Relaxed structures: MnAlGe

The amount of Sn in MnAlGe was varied, by putting it in place of one Ge atom in cells of 24 and 12 atoms. In each cell the atoms and the lattice relaxed.

MnAlGe (P4/nmm), spin-polarized, relaxed in HSE06 (doubtful):
{"group": "P4/nmm", "origin": 2, "cell": {"a": 4.058, "c": 6.056}, "sites": [["Al", "2c", 0.25, 0.25, 0.694], ["Ge", "2c", 0.25, 0.25, 0.2804], ["Mn", "2a", 0.25, 0.75, 0]]}

Sn substituting for Ge in MnAlGe (P4/nmm), 12.5% Sn, spin-polarized, relaxed in PBEsol:
{"group": "I4mm", "cell": {"a": 7.759, "c": 11.715}, "sites": [["Al", "2a", 0, 0, 0.1197], ["Al", "2a", 0, 0, 0.6047], ["Al", "4b", 0, 0.5, 0.1003], ["Al", "8c", 0.2444, 0.2444, 0.395], ["Ge", "2a", 0, 0, 0.3834], ["Ge", "4b", 0, 0.5, 0.3871], ["Ge", "8c", 0.2499, 0.2499, 0.6125], ["Mn", "8d", 0, 0.2558, 0.748], ["Mn", "8d", 0, 0.2561, 0.2495], ["Sn", "2a", 0, 0, 0.8973]]}

Sn substituting for Ge in MnAlGe (P4/nmm), 12.5% Sn, spin-polarized, relaxed in r2SCAN (doubtful):
{"group": "I4mm", "cell": {"a": 7.793, "c": 12.033}, "sites": [["Al", "2a", 0, 0, 0.1123], ["Al", "2a", 0, 0, 0.6027], ["Al", "4b", 0, 0.5, 0.0987], ["Al", "8c", 0.2442, 0.2442, 0.3985], ["Ge", "2a", 0, 0, 0.3917], ["Ge", "4b", 0, 0.5, 0.39], ["Ge", "8c", 0.2498, 0.2498, 0.6084], ["Mn", "8d", 0, 0.2498, 0.2498], ["Mn", "8d", 0, 0.2564, 0.7479], ["Sn", "2a", 0, 0, 0.8977]]}

Sn substituting for Ge in MnAlGe (P4/nmm), 12.5% Sn, spin-polarized, relaxed in HSE06 (doubtful):
{"group": "I4mm", "cell": {"a": 8.165, "c": 12.211}, "sites": [["Al", "2a", 0, 0, 0.1102], ["Al", "2a", 0, 0, 0.5985], ["Al", "4b", 0, 0.5, 0.0956], ["Al", "8c", 0.2446, 0.2446, 0.402], ["Ge", "2a", 0, 0, 0.3908], ["Ge", "4b", 0, 0.5, 0.3894], ["Ge", "8c", 0.2497, 0.2497, 0.609], ["Mn", "8d", 0, 0.2519, 0.2495], ["Mn", "8d", 0, 0.2543, 0.7477], ["Sn", "2a", 0, 0, 0.8974]]}

Sn substituting for Ge in MnAlGe (P4/nmm), 12.5% Sn, spin-polarized, relaxed in HISS (doubtful):
{"group": "I4mm", "cell": {"a": 8.246, "c": 12.188}, "sites": [["Al", "2a", 0, 0, 0.1086], ["Al", "2a", 0, 0, 0.5969], ["Al", "4b", 0, 0.5, 0.0939], ["Al", "8c", 0.2457, 0.2457, 0.4039], ["Ge", "2a", 0, 0, 0.3903], ["Ge", "4b", 0, 0.5, 0.3893], ["Ge", "8c", 0.25, 0.25, 0.6095], ["Mn", "8d", 0, 0.2515, 0.2498], ["Mn", "8d", 0, 0.2542, 0.7472], ["Sn", "2a", 0, 0, 0.8965]]}

Sn substituting for Ge in MnAlGe (P4/nmm), 25% Sn, spin-polarized, relaxed in PBEsol:
12
Lattice="-3.9123 3.9123 0 3.9123 3.9123 0 0 -3.9123 -5.8798" pbc="T T T"
Mn 1.956 -1.917 -5.853
Mn 0.04 0 -5.853
Mn 3.873 0 -5.853
Mn 1.956 1.917 -5.853
Al -1.956 0 -4.372
Ge 0 -1.956 -4.258
Ge 0 1.956 -4.258
Al 1.956 0 -4.096
Sn 1.956 3.912 -1.784
Al 0 1.956 -1.667
Al 0 5.868 -1.667
Ge -1.956 3.912 -1.523

Sn substituting for Ge in MnAlGe (P4/nmm), 25% Sn, spin-polarized, relaxed in r2SCAN (doubtful):
12
Lattice="-3.937 3.937 0 3.937 3.937 0 0 -3.937 -6.0579" pbc="T T T"
Mn -0.015 0 -6.032
Mn -1.969 1.954 -6.032
Mn 1.969 1.983 -6.032
Mn 0.015 3.937 -6.032
Al -1.969 0 -4.389
Ge 0 -1.969 -4.333
Ge 0 1.969 -4.333
Al 1.969 0 -4.24
Al 0 1.969 -1.774
Sn 1.969 3.937 -1.804
Al 0 5.906 -1.774
Ge -1.969 3.937 -1.691

Sn substituting for Ge in MnAlGe (P4/nmm), 25% Sn, spin-polarized, relaxed in HSE06 (doubtful):
12
Lattice="-4.1246 4.1246 0 4.1246 4.1246 0 0 -4.1246 -6.1406" pbc="T T T"
Mn -0.019 0 -6.11
Mn -2.062 2.043 -6.11
Mn 2.062 2.081 -6.11
Mn 0.019 4.125 -6.11
Ge 0 -2.062 -4.406
Al -2.062 0 -4.407
Ge 0 2.062 -4.406
Al 2.062 0 -4.261
Al 0 2.062 -1.849
Sn 2.062 4.125 -1.801
Al 0 6.187 -1.849
Ge -2.062 4.125 -1.708

Sn substituting for Ge in MnAlGe (P4/nmm), 25% Sn, spin-polarized, relaxed in HISS (doubtful):
12
Lattice="-4.1675 4.1675 0 4.1675 4.1675 0 0 -4.1675 -6.1249" pbc="T T T"
Mn -2.084 -2.062 -6.091
Mn -4.145 0 -6.091
Mn -0.022 0 -6.091
Mn -2.084 2.062 -6.091
Ge 0 -2.084 -4.401
Al -2.084 0 -4.373
Ge 0 2.084 -4.401
Al 2.084 0 -4.228
Al 0 2.084 -1.873
Al 0 6.251 -1.873
Sn 2.084 4.168 -1.785
Ge -2.084 4.168 -1.702
